Relaxed structures: GeBiSbTe4

Biaxial strain was applied to a sheet of GeBiSbTe4 in its plane. Positive strain is tensile. Only the atoms relaxed in the strained cells.

A sheet of GeBiSbTe4, +1% biaxial strain in its plane, relaxed in PBEsol (VASP):
7
Lattice="4.2692 0 0 -2.1346 3.6972 0 0 0 24.1155" pbc="T T F"
Te 0 0 6.606
Ge 2.135 1.232 7.98
Te 0 2.465 10.009
Sb 0 0 11.719
Te 2.135 1.232 13.686
Bi 0 2.465 15.769
Te 0 0 17.535

A sheet of GeBiSbTe4, +2% biaxial strain in its plane, relaxed in PBEsol (VASP):
7
Lattice="4.3114 0 0 -2.1557 3.7338 0 0 0 24.1155" pbc="T T F"
Te 0 0 6.652
Ge 2.156 1.245 8.009
Te 0 2.489 10.032
Sb 0 0 11.721
Te 2.156 1.245 13.672
Bi 0 2.489 15.734
Te 0 0 17.481

A sheet of GeBiSbTe4, +3% biaxial strain in its plane, relaxed in PBEsol (VASP):
7
Lattice="4.3537 0 0 -2.1769 3.7704 0 0 0 24.1155" pbc="T T F"
Te 0 0 6.699
Ge 2.177 1.257 8.041
Te 0 2.514 10.055
Sb 0 0 11.723
Te 2.177 1.257 13.657
Bi 0 2.514 15.7
Te 0 0 17.427
